Crystal record: Rb3LaF6 (C2/m)

Rb3LaF6 was built from Rb3LaCl6 (P-1) by replacing Cl by F.

Our DFT code relaxed the cell in r2SCAN, with our DFT code's soft PAW datasets, plane waves to 500 eV, Gaussian smearing of 0.02 eV. That geometry also served for the hybrid HSE06 (our DFT code). A copy was also relaxed with PBEsol (our DFT code) and the machine-learned potential SevenNet-0.

Computing times, on virtual CPUs of a shared Intel Xeon server
Method | k-points | One run
r2SCAN (our DFT code) | 4×4×4 | 92 s on 1 CPU
PBEsol (our DFT code) | 4×4×4 | 38 s on 1 CPU
HSE06 (our DFT code) | 3×3×2 | 79 s on 1 CPU
DD-RSH-CAM (VASP) | 3×3×2 | not given
HSE06+BSE (VASP) | 4×4×4 | not given
SevenNet-0 | n/a | under 1 s on 1 CPU
One run is the wall time to compute the 10-atom cell from scratch, at fixed geometry with those k-points, plus any analysis of its bands, orbitals and charges, which differs between methods. One run of DD-RSH-CAM (VASP) leaves out the run for its permittivity. The time of a method with +BSE in its name includes its semilocal bands and screening, but not the run whose gap it borrows.

A machine-learned potential finds that this structure, once disturbed, distorts and gains at least 8 meV per atom.

data_Rb3LaF6
_symmetry_space_group_name_H-M 'C2/m'
_symmetry_Int_Tables_number 12
_cell_length_a 11.752
_cell_length_b 6.83
_cell_length_c 6.875
_cell_angle_alpha 90
_cell_angle_beta 124.61
_cell_angle_gamma 90
loop_
_atom_site_label
_atom_site_fract_x
_atom_site_fract_y
_atom_site_fract_z
F1 0.0754 0.2654 0.3516
F2 0.2792 0 0.1503
Rb1 0 0 0
Rb2 0.2479 0 0.7198
La1 0 0.5 0.5

La has 6 F at 2.33 Å.

Property | r2SCAN | HSE06 | PBEsol | SevenNet-0
Band gap (eV) | 6.57 | 7.81 | 5.86 | n/a
Formation energy (eV/atom) | −3.500 | n/a | −3.264 | −3.284
Volume per atom (Å³) | 22.71 | n/a | 22.45 | 23.79
Bulk modulus (GPa) | n/a | n/a | 27 | 25
Harmonic-mean electron mass (m_e) | 0.559 | n/a | 0.548 | n/a
Mean electronic permittivity | 2.00 | n/a | 2.09 | n/a

In r2SCAN the gap is nearly direct; the valence edge is mainly F p. The hybrid DD-RSH-CAM in the program VASP disagrees on the band gap, giving 12.05 eV.

At 0 K, r2SCAN finds it unstable, with imaginary vibration at the zone centre (down to 46i cm⁻¹).